Crystal record: Cu2Ni3Pd2 (Cm)

Cu2Ni3Pd2 was built from Pt2Pd5 (C2/m) by replacing Pt by Cu, then replacing 60% of the Pd by Ni in an ordered pattern.

Method
VASP relaxed the cell in r2SCAN, with PBE PAW potentials (Ni, Cu, Pd), a 500 eV cutoff, Gaussian smearing of 0.1 eV. A copy was also relaxed with PBEsol (VASP) and the machine-learned potential MACE-MPA-0.

Computing times, on virtual CPUs of a shared Intel Xeon server
Method | k-points | One run
r2SCAN (VASP) | 12×12×7 | 14 min on 16 CPUs
PBEsol (VASP) | 12×12×7 | 2.8 min on 16 CPUs
MACE-MPA-0 | n/a | under 1 s on 1 CPU
One run is the wall time to compute the 7-atom cell from scratch, at fixed geometry with those k-points, plus any analysis of its bands, orbitals and charges, which differs between methods.

r2SCAN tends to overstate a metal's moments. The spins were started parallel, and another order may lie lower.

Structure
The crystal is monoclinic (Cm). Its primitive cell in POSCAR format:
Cu2Ni3Pd2
1.0
-1.8458 -4.0714 -0.0155
1.8458 -4.0714 -0.0155
0 0.8213 5.6781
Ni Pd Cu
3 2 2
Direct
0.0087 0.0087 0.9984
0.1415 0.1415 0.4269
0.5672 0.5672 0.7241
0.8505 0.8505 0.5828
0.4349 0.4349 0.2789
0.2798 0.2798 0.8579
0.7174 0.7174 0.1312

Stability
At 0 K, MACE-MPA-0 finds no imaginary vibration in a supercell of 56 atoms. Its r2SCAN energy of mixing from Cu2Pd5 and Cu2Ni5 in the C2/m structure is +18 meV/atom.

Properties
Property | Method and value
Formation energy (eV/atom) | r2SCAN gives 0.018, PBEsol gives 0.018, MACE-MPA-0 gives 0.018
Spin moment per atom (μB) | r2SCAN gives 0.34, PBEsol gives 0.29
Volume per atom (Å³) | r2SCAN gives 12.18, PBEsol gives 11.93, MACE-MPA-0 gives 12.61
Bulk modulus (GPa) | MACE-MPA-0 gives 161

It has no band gap in r2SCAN, and the states at the Fermi level are mainly Ni d. r2SCAN in the program GPAW has no result, as it didn't converge within the allowed steps.